Orthorhombic Lu4PdPt3P4 from first principles

Lu4PdPt3P4 was built from LuPtP (P-6m2) by replacing 25% of the Pt by Pd in an ordered pattern.

r2SCAN: meta-GGA DFT, gave the structure
HSE06: hybrid DFT, relaxed for itself
PBEsol: plane-wave DFT, relaxed for itself
SevenNet-0: machine-learned potential, relaxed for itself

Computing times, on virtual CPUs of a shared Intel Xeon server
Method | k-points | One run
r2SCAN | 7×7×7 | 5.1 min on 2 CPUs
PBEsol | 7×7×7 | 5.3 min on 1 CPU
HSE06 | 7×7×7 | 3.4 min on 16 CPUs
SevenNet-0 | n/a | under 1 s on 1 CPU
One run is the wall time to compute the 12-atom cell from scratch, at fixed geometry with those k-points, plus any analysis of its bands, orbitals and charges, which differs between methods.

The formation energy's elemental references include orthorhombic P. HSE06 tends to make a metal's bands too wide and its moments too large, so a GGA is often nearer to measurement. The density of states is a broadened average over interpolated bands, and can be 20% or more from the value at the Fermi level itself.

data_Lu4PdPt3P4
_symmetry_space_group_name_H-M 'Fmm2'
_symmetry_Int_Tables_number 42
_cell_length_a 7.561
_cell_length_b 8.157
_cell_length_c 14.098
_cell_angle_alpha 90
_cell_angle_beta 90
_cell_angle_gamma 90
loop_
_atom_site_label
_atom_site_fract_x
_atom_site_fract_y
_atom_site_fract_z
P1 0 0.2495 0.3337
P2 0 0 0.5831
P3 0 0 0.0835
Lu1 0.2512 0 0.2496
Lu2 0.25 0.25 0.0001
Pd1 0 0 0.4165
Pt1 0 0.2495 0.1666
Pt2 0 0 0.9169

Property | r2SCAN | HSE06 | PBEsol | SevenNet-0
Formation energy (eV/atom) | −1.391 | −1.449 | −1.296 | −1.286
Volume per atom (Å³) | 18.11 | 18.18 | 17.69 | 18.35
Bulk modulus (GPa) | n/a | n/a | 139 | n/a
Density of states within 0.4 eV of E_F (states/eV per atom) | 0.34 | 0.29 | 0.37 | n/a
Shear modulus (GPa) | n/a | n/a | 48 | n/a
Debye temperature from elasticity (K) | n/a | n/a | 259 | n/a

It has no band gap in r2SCAN. It has none in HSE06 either.

At 0 K, r2SCAN finds no imaginary vibration at the zone centre, though SevenNet-0 finds it unstable, with imaginary vibration at the zone centre (down to 33i cm⁻¹).